Relaxed structures: YCu

Films of YCu with (110) faces were cut to different thicknesses. Each has the bulk's composition, and bare surfaces. The in-plane lattice was held at the bulk's, and all atoms relaxed.

The (110) surface of YCu (Pm-3m), 4.8 Å film, relaxed in PBEsol (VASP):
4
Lattice="3.4236 0 0 0 4.8417 0 0 0 15.4223" pbc="T T F"
Y 0 2.421 6.429
Cu 1.712 0 6.879
Cu 1.712 2.421 8.544
Y 0 0 8.993
